Relaxed structures: LuVO4

In LuVO4, every V atom was replaced by As or Sb. Each began in the structure of LuVO4, and the atoms and the lattice relaxed within its symmetry.

LuVO4 (I41/a), relaxed in optB86b-vdW (VASP):
{"group": "I4_1/a", "origin": 2, "cell": {"a": 4.99, "c": 11.013}, "sites": [["Lu", "4b", 0, 0.25, 0.625], ["O", "16f", 0.1514, 0.4927, 0.7931], ["V", "4a", 0, 0.25, 0.125]]}

LuVO4 (I41/a), relaxed in vdW-DF2 (VASP):
{"group": "I4_1/a", "origin": 2, "cell": {"a": 5.093, "c": 11.307}, "sites": [["Lu", "4b", 0, 0.25, 0.625], ["O", "16f", 0.149, 0.4931, 0.7946], ["V", "4a", 0, 0.25, 0.125]]}

LuAsO4 (I41/a), relaxed in r2SCAN (our DFT code):
{"group": "I4_1/a", "origin": 2, "cell": {"a": 4.935, "c": 11.038}, "sites": [["As", "4a", 0, 0.25, 0.125], ["Lu", "4b", 0, 0.25, 0.625], ["O", "16f", 0.1513, 0.4965, 0.7957]]}

LuAsO4 (I41/a), relaxed in PBEsol (our DFT code):
{"group": "I4_1/a", "origin": 2, "cell": {"a": 4.929, "c": 10.986}, "sites": [["As", "4a", 0, 0.25, 0.125], ["Lu", "4b", 0, 0.25, 0.625], ["O", "16f", 0.1542, 0.4958, 0.7947]]}

LuAsO4 (I41/a), relaxed in optB86b-vdW (VASP):
{"group": "I4_1/a", "origin": 2, "cell": {"a": 4.967, "c": 11.054}, "sites": [["As", "4a", 0, 0.25, 0.125], ["Lu", "4b", 0, 0.25, 0.625], ["O", "16f", 0.155, 0.4948, 0.7945]]}

LuAsO4 (I41/a), relaxed in vdW-DF2 (VASP):
{"group": "I4_1/a", "origin": 2, "cell": {"a": 5.068, "c": 11.38}, "sites": [["As", "4a", 0, 0.25, 0.125], ["Lu", "4b", 0, 0.25, 0.625], ["O", "16f", 0.1533, 0.4943, 0.7962]]}

LuAsO4 (I41/a), relaxed in r2SCAN+D3(BJ)-ATM (our DFT code):
{"group": "I4_1/a", "origin": 2, "cell": {"a": 4.926, "c": 11.005}, "sites": [["As", "4a", 0, 0.25, 0.125], ["Lu", "4b", 0, 0.25, 0.625], ["O", "16f", 0.1516, 0.4965, 0.7955]]}

LuSbO4 (I41/a), unstable to distortion according to a learned potential, relaxed in r2SCAN (our DFT code):
{"group": "I4_1/a", "origin": 2, "cell": {"a": 5.149, "c": 10.947}, "sites": [["Lu", "4b", 0, 0.25, 0.625], ["O", "16f", 0.1856, 0.4938, 0.7856], ["Sb", "4a", 0, 0.25, 0.125]]}

LuSbO4 (I41/a), unstable to distortion according to a learned potential, relaxed in optB86b-vdW (VASP):
{"group": "I4_1/a", "origin": 2, "cell": {"a": 5.171, "c": 10.943}, "sites": [["Lu", "4b", 0, 0.25, 0.625], ["O", "16f", 0.1904, 0.4941, 0.7835], ["Sb", "4a", 0, 0.25, 0.125]]}

LuSbO4 (I41/a), unstable to distortion according to a learned potential, relaxed in vdW-DF2 (VASP):
{"group": "I4_1/a", "origin": 2, "cell": {"a": 5.283, "c": 11.318}, "sites": [["Lu", "4b", 0, 0.25, 0.625], ["O", "16f", 0.1837, 0.4904, 0.7872], ["Sb", "4a", 0, 0.25, 0.125]]}

LuSbO4 (I41/a), unstable to distortion according to a learned potential, relaxed in r2SCAN+D3(BJ)-ATM (our DFT code):
{"group": "I4_1/a", "origin": 2, "cell": {"a": 5.138, "c": 10.91}, "sites": [["Lu", "4b", 0, 0.25, 0.625], ["O", "16f", 0.1863, 0.4942, 0.7852], ["Sb", "4a", 0, 0.25, 0.125]]}

LuAsO4 (I41/a), held on the lattice of LuVO4, relaxed in r2SCAN (our DFT code):
{"group": "I4_1/a", "origin": 2, "cell": {"a": 4.97, "c": 10.991}, "sites": [["As", "4a", 0, 0.25, 0.125], ["Lu", "4b", 0, 0.25, 0.625], ["O", "16f", 0.1503, 0.4969, 0.7957]]}

LuAsO4 (I41/a), held on the lattice of LuVO4, relaxed in PBEsol (our DFT code):
{"group": "I4_1/a", "origin": 2, "cell": {"a": 4.954, "c": 10.94}, "sites": [["As", "4a", 0, 0.25, 0.125], ["Lu", "4b", 0, 0.25, 0.625], ["O", "16f", 0.1536, 0.4961, 0.7946]]}

LuAsO4 (I41/a), held on the lattice of LuVO4, relaxed in optB86b-vdW (VASP):
{"group": "I4_1/a", "origin": 2, "cell": {"a": 4.99, "c": 11.012}, "sites": [["As", "4a", 0, 0.25, 0.125], ["Lu", "4b", 0, 0.25, 0.625], ["O", "16f", 0.1545, 0.495, 0.7944]]}

LuAsO4 (I41/a), held on the lattice of LuVO4, relaxed in vdW-DF2 (VASP):
{"group": "I4_1/a", "origin": 2, "cell": {"a": 5.093, "c": 11.308}, "sites": [["As", "4a", 0, 0.25, 0.125], ["Lu", "4b", 0, 0.25, 0.625], ["O", "16f", 0.1526, 0.4946, 0.796]]}

LuAsO4 (I41/a), held on the lattice of LuVO4, relaxed in r2SCAN+D3(BJ)-ATM (our DFT code):
{"group": "I4_1/a", "origin": 2, "cell": {"a": 4.96, "c": 10.959}, "sites": [["As", "4a", 0, 0.25, 0.125], ["Lu", "4b", 0, 0.25, 0.625], ["O", "16f", 0.1506, 0.4969, 0.7955]]}
